Crystal record: TaRu3O8 (R-3)

The starting structure is that of RuO2 (Pa-3), with 1/4 of the Ru replaced by Ta in one ordered arrangement.

How was it computed?
r2SCAN: meta-GGA DFT (our DFT code), gave the structure
HSE06: hybrid DFT (our DFT code), at the r2SCAN geometry
PBEsol: plane-wave DFT (our DFT code), relaxed for itself
SevenNet-0: machine-learned potential, relaxed for itself

Computing times, on virtual CPUs of a shared AMD EPYC server
Method | k-points | One run
r2SCAN (our DFT code) | 7×7×7 | 55 s on 1 CPU
r2SCAN (VASP) | 7×7×7 | not given
PBEsol (our DFT code) | 7×7×7 | 24 s on 1 CPU
MS0 (VASP) | 7×7×7 | not given
r2SCAN (our DFT code, second run) | 7×7×7 | 32 s on 1 CPU
HSE06 (our DFT code) | 7×7×7 | 57 s on 6 CPUs
SevenNet-0 | n/a | under 1 s on 1 CPU
PBEsol+DMFT (w2dynamics) | 8×8×8 | not given
One run is the wall time to compute the 12-atom cell from scratch, at fixed geometry with those k-points, plus any analysis of its bands, orbitals and charges, which differs between methods. DMFT's k-points and times are for primitive cells, which can have fewer atoms, and one run covers its bands and all the iterations of its loop.

HSE06 tends to make a metal's bands too wide and its moments too large, so a GGA is often nearer to measurement. The density of states is a broadened average over interpolated bands, and can be 20% or more from the value at the Fermi level itself.

What does the calculation predict?
Property | Method and value
Formation energy (eV/atom) | r2SCAN gives −1.548, PBEsol gives −1.448
Volume per atom (Å³) | r2SCAN gives 9.81, PBEsol gives 9.68, SevenNet-0 gives 10.20
Bulk modulus (GPa) | SevenNet-0 gives 250
Density of states within 0.4 eV of E_F (states/eV per atom) | r2SCAN gives 0.67, HSE06 gives 0.37, PBEsol gives 0.69
Highest phonon at Γ (cm⁻¹) | PBEsol gives 705, SevenNet-0 gives 669

It has no band gap in r2SCAN, and the states at the Fermi level are mainly Ru d and O p. It has none in HSE06 either. Dynamical mean-field theory (PBEsol+DMFT in w2dynamics; U = 4.8 eV and J = 0.62 eV on Ru d; a static U of 8 eV on O p) describes the paramagnet at 600 K. Such results depend on U and J, and some true Mott insulators stay metals. The paramagnet is a metal whose quasiparticles are damped, so its mass enhancement is rough. It has a mass enhancement of 2.8 and unscreened d moments of up to 1.1 μB.

What is known of its stability?
At 0 K, PBEsol finds it unstable, with imaginary vibration at the zone centre (down to 81i cm⁻¹).

Where are the atoms?
The crystal is trigonal (R-3). Its primitive cell in fractional coordinates:
a, b, c = 4.901, 4.901, 4.901 Å; α, β, γ = 89.65°, 89.65°, 89.65°
O 0.8466 0.8466 0.8466
O 0.65 0.3473 0.1506
O 0.3473 0.1506 0.65
O 0.1506 0.65 0.3473
O 0.8494 0.35 0.6527
O 0.6527 0.8494 0.35
O 0.35 0.6527 0.8494
O 0.1534 0.1534 0.1534
Ru 0 0 0.5
Ru 0 0.5 0
Ru 0.5 0 0
Ta 0.5 0.5 0.5